Computed properties of SrNi2Sb2 (P-3m1)

SrNi2Sb2 was built from SrMn2Sb2 (P-3m1) by replacing Mn by Ni.

How was it computed?
PBEsol: plane-wave DFT (our DFT code), gave the structure
HSE06: hybrid DFT (our DFT code), relaxed for itself
PET-OMat-S: machine-learned potential, relaxed for itself

Computing times, on virtual CPUs of a shared AMD EPYC server
Method | k-points | One run
PBEsol (our DFT code) | 10×10×5 | 32 s on 1 CPU
r2SCAN (VASP) | 10×10×5 | not given
MS-B86bl (VASP) | 10×10×5 | not given
HSE06 (our DFT code) | 8×8×4 | 51 s on 4 CPUs
HSE12s (our DFT code) | 8×8×4 | 47 s on 4 CPUs
PET-OMat-S | n/a | under 1 s on 1 CPU
PBEsol+DMFT (w2dynamics) | 10×10×6 | not given
One run is the wall time to compute the 5-atom cell from scratch, at fixed geometry with those k-points, plus any analysis of its bands, orbitals and charges, which differs between methods. DMFT's k-points and times are for primitive cells, which can have fewer atoms, and one run covers its bands and all the iterations of its loop.

PBEsol: This metal's shear constants change too much with the k-mesh or smearing to give. The properties listed below are for a state with no moment on Ni. HSE06 tends to make a metal's bands too wide and its moments too large, so a GGA is often nearer to measurement. The density of states is a broadened average over interpolated bands, and can be 20% or more from the value at the Fermi level itself.

Where are the atoms?
The crystal is trigonal (P-3m1). Its primitive cell in JSON:
{"lattice_angstrom": [[-2.1293, 3.6881, 0.0], [-2.1293, -3.6881, 0.0], [0.0, 0.0, 7.2501]], "species": ["Ni", "Ni", "Sr", "Sb", "Sb"], "fractional": [[0.3333, 0.6667, 0.3545], [0.6667, 0.3333, 0.6455], [0.0, 0.0, 0.0], [0.3333, 0.6667, 0.6952], [0.6667, 0.3333, 0.3048]]}

What does the calculation predict?
Property | PBEsol | HSE06 | PET-OMat-S
Formation energy (eV/atom) | −0.389 | −0.424 | −0.389
Volume per atom (Å³) | 22.77 | 23.30 | 23.81
Bulk modulus (GPa) | n/a | n/a | 62
Density of states at E_F (states/eV per atom) | 0.62 | 0.46 | n/a
Highest phonon at Γ (cm⁻¹) | 231 | 224 | 225

It has no band gap in PBEsol. It has none in HSE06 or HSE12s either. Local-orbital PBEsol in the program SIESTA disagrees on the formation energy, giving −0.229 eV/atom. Dynamical mean-field theory (PBEsol+DMFT in w2dynamics; U = 8.5 eV and J = 0.93 eV on Ni d; a static U of 2 eV on Sb p) describes the paramagnet at 600 K. Such results depend on U and J, and some true Mott insulators stay metals. The paramagnet is a Fermi liquid. It has a mass enhancement of 1.3 and no large unscreened d moment.

What is known of its stability?
At 0 K, PET-OMat-S finds no imaginary vibration in a supercell of 20 atoms.